Computed properties of Zr4Nb2Fe3Zn3 (C2/m)

This crystal was derived from Ti2FeZn (P4/mmm) by replacing Ti by Nb, then replacing 66.7% of the Nb by Zr in an ordered pattern.

Method
r2SCAN: meta-GGA DFT (VASP), gave the structure
PBEsol: plane-wave DFT (GPAW), relaxed for itself
SevenNet-0: machine-learned potential, relaxed for itself

Computing times, on virtual CPUs of a shared Intel Xeon server
Method | k-points | One run
r2SCAN (VASP) | 7×7×4 | not given
r2SCAN (GPAW) | 7×7×4 | 18 min on 8 CPUs
PBEsol (GPAW) | 7×7×4 | 6.7 min on 8 CPUs
mTASK (VASP) | 7×7×4 | not given
SevenNet-0 | n/a | under 1 s on 1 CPU
PBEsol+DMFT (w2dynamics) | 8×6×8 | not given
One run is the wall time to compute the 12-atom cell from scratch, at fixed geometry with those k-points, plus any analysis of its bands, orbitals and charges, which differs between methods. DMFT's k-points and times are for primitive cells, which can have fewer atoms, and one run covers its bands and all the iterations of its loop.

The cell's proportions changed by 25% as it relaxed. r2SCAN tends to overstate a metal's moments. The spins were started parallel, and another order may lie lower.

Structure
data_Zr4Nb2Fe3Zn3
_symmetry_space_group_name_H-M 'C2/m'
_symmetry_Int_Tables_number 12
_cell_length_a 13.707
_cell_length_b 4.566
_cell_length_c 6.407
_cell_angle_alpha 90
_cell_angle_beta 90.26
_cell_angle_gamma 90
loop_
_atom_site_label
_atom_site_fract_x
_atom_site_fract_y
_atom_site_fract_z
Zr1 0.0036 0 0.7622
Zr2 0.6677 0 0.2414
Nb1 0.3336 0 0.2307
Fe1 0 0.5 0
Fe2 0.8298 0 0.0037
Zn1 0 0.5 0.5
Zn2 0.1686 0 0.5002

Properties
Method | Formation energy (eV/atom) | Spin moment per atom (μB) | Volume per atom (Å³) | Bulk modulus (GPa)
r2SCAN | −0.107 | 0.20 | 16.71 | n/a
PBEsol | −0.157 | 0.17 | 16.04 | n/a
SevenNet-0 | −0.187 | n/a | 16.62 | 143

It has no band gap in r2SCAN, and the states at the Fermi level are mainly Fe d, Zr d and Nb d. r2SCAN-L in the program VASP has no result, as it failed a test of convergence. Dynamical mean-field theory (PBEsol+DMFT in w2dynamics; U = 6.6 eV and J = 0.82 eV on Fe d; U = 3 eV and J = 0.48 eV on Nb d) describes the paramagnet at 600 K. Such results depend on U and J. The paramagnet is a metal whose quasiparticles are damped, so its mass enhancement is rough. It has a mass enhancement of 2.1 and unscreened d moments of up to 1.0 μB.

Stability
At 0 K, SevenNet-0 finds no imaginary vibration in a supercell of 48 atoms.